Crystal record: Mg4ZrAg5 (P4/mmm)

The starting structure is a calculated one from the Alexandria database (agm003643685).

Method
VASP relaxed the cell in r2SCAN, with PBE PAW potentials (Mg, Zr_sv, Ag), a 450 eV cutoff, Gaussian smearing of 0.1 eV. That geometry also served for the hybrid HSE06 (VASP). A copy was also relaxed with PBEsol (VASP) and the machine-learned potential SevenNet-0.

Computing times, on virtual CPUs of a shared AMD EPYC server
Method | k-points | One run
r2SCAN (VASP) | 9×9×2 | not given
r2SCAN (GPAW) | 9×9×2 | 2.3 min on 8 CPUs
PBEsol (VASP) | 9×9×2 | not given
r2SCAN+rVV10 (VASP) | 9×9×2 | not given
HSE06 (VASP) | 10×10×2 | not given
SevenNet-0 | n/a | under 1 s on 1 CPU
One run is the wall time to compute the 10-atom cell from scratch, at fixed geometry with those k-points, plus any analysis of its bands, orbitals and charges, which differs between methods. HSE06 (VASP) takes its exact exchange from every second k-point along each axis.

HSE06 tends to make a metal's bands too wide and its moments too large, so a GGA is often nearer to measurement. The density of states is a broadened average over interpolated bands, and can be 20% or more from the value at the Fermi level itself. The k-mesh alone can make changes of about 3% in the density of states, so its trend here is hardly resolved.

Structure
The crystal is tetragonal (P4/mmm). Its primitive cell in fractional coordinates:
a, b, c = 3.173, 3.173, 18.169 Å; α, β, γ = 90°, 90°, 90°
Mg 0 0 0.2079
Mg 0 0 0.7921
Mg 0 0 0.4031
Mg 0 0 0.5969
Zr 0 0 0
Ag 0.5 0.5 0.5
Ag 0.5 0.5 0.1111
Ag 0.5 0.5 0.8889
Ag 0.5 0.5 0.306
Ag 0.5 0.5 0.694

Stability
At 0 K, PBEsol finds no imaginary vibration at the zone centre.

Properties
Formation energy (eV/atom): r2SCAN gives −0.172, PBEsol gives −0.209, SevenNet-0 gives −0.182
Volume per atom (Å³): r2SCAN gives 18.30, PBEsol gives 17.94, SevenNet-0 gives 18.96
Bulk modulus (GPa): PBEsol gives 80, SevenNet-0 gives 67
Density of states at E_F (states/eV per atom): r2SCAN gives 0.46, HSE06 gives 0.34, PBEsol gives 0.47
Shear modulus (GPa): PBEsol gives 35, SevenNet-0 gives 13
Debye temperature from elasticity (K): PBEsol gives 289, SevenNet-0 gives 181
Highest phonon at Γ (cm⁻¹): PBEsol gives 242, SevenNet-0 gives 201

It has no band gap in r2SCAN. It has none in HSE06 either. The force field EAM has no result, as it relaxes the parent to another structure.